Relaxed structures: NbMoN2

In NbMoN2, every Nb atom was replaced by Zr or Ta. Each began in the structure of NbMoN2, and the atoms and the lattice relaxed within its symmetry.

ZrMoN2 (P-3m1), held on the lattice of NbMoN2, relaxed in PBEsol (VASP):
{"group": "P-3m1", "cell": {"a": 2.867, "c": 5.721}, "sites": [["Mo", "1a", 0, 0, 0], ["N", "2d", "1/3", "2/3", 0.7641], ["Zr", "1b", 0, 0, 0.5]]}
